Computed properties of KIn3F4 (Pm)

This crystal was derived from KTl3F4 (Pm) by replacing Tl by In.

Method
Structure relaxed by r2SCAN in our DFT code. Also run on that structure: the hybrid HSE06 (VASP) and the hybrid HISS+SOC (our DFT code). Relaxed separately: PBEsol (our DFT code).

Computing times, on virtual CPUs of a shared AMD EPYC server
Method | k-points | One run
r2SCAN (our DFT code) | 4×5×4 | 45 s on 1 CPU
PBEsol (our DFT code) | 4×5×4 | 24 s on 1 CPU
MS0 (VASP) | 4×5×4 | not given
mBJ (VASP) | 4×5×4 | not given
HSE06 (VASP) | 3×3×2 | not given
HISS+SOC (our DFT code) | 3×3×2 | 2.6 min on 2 CPUs
One run is the wall time to compute the 8-atom cell from scratch, at fixed geometry with those k-points, plus any analysis of its bands, orbitals and charges, which differs between methods.

A machine-learned potential finds that this structure, once disturbed, distorts and gains at least 5 meV per atom. HISS is a doubly range-separated hybrid on PBE, with exact exchange only at middle range.

Structure
The crystal is monoclinic (Pm). Its primitive cell in fractional coordinates:
a, b, c = 5.74, 4.697, 6.019 Å; α, β, γ = 90°, 95.81°, 90°
F 0.5191 0 0.1114
F 0.1262 0 0.4218
F 0.8576 0.5 0.1387
F 0.3654 0.5 0.3305
K 0.9928 0 0.9939
In 0.5198 0 0.4871
In 0.0135 0.5 0.5047
In 0.485 0.5 0.974

K has 5 F at 2.61 to 3.03 Å; In has 4 F at 2.25 to 2.65 Å.

Properties
Band gap (eV): r2SCAN gives 1.69, HSE06 gives 2.01, PBEsol gives 1.30, HISS+SOC gives 2.08
Formation energy (eV/atom): r2SCAN gives −2.118, PBEsol gives −1.901
Volume per atom (Å³): r2SCAN gives 20.18, PBEsol gives 19.42
Harmonic-mean electron mass (m_e): r2SCAN gives 0.611, PBEsol gives 0.498
Harmonic-mean hole mass (m_e): r2SCAN gives 0.91, PBEsol gives 0.86
Long-wavelength refractive index: r2SCAN gives 2.25, PBEsol gives 2.43

In r2SCAN the gap is indirect; the valence edge is mainly In s; the conduction edge is mainly In p. Local-orbital rev-vdW-DF2 in the program CP2K has no result, as its relaxation didn't settle in 14 steps.

Stability
At 0 K, r2SCAN finds it unstable, with imaginary vibration at the zone centre (down to 54i cm⁻¹).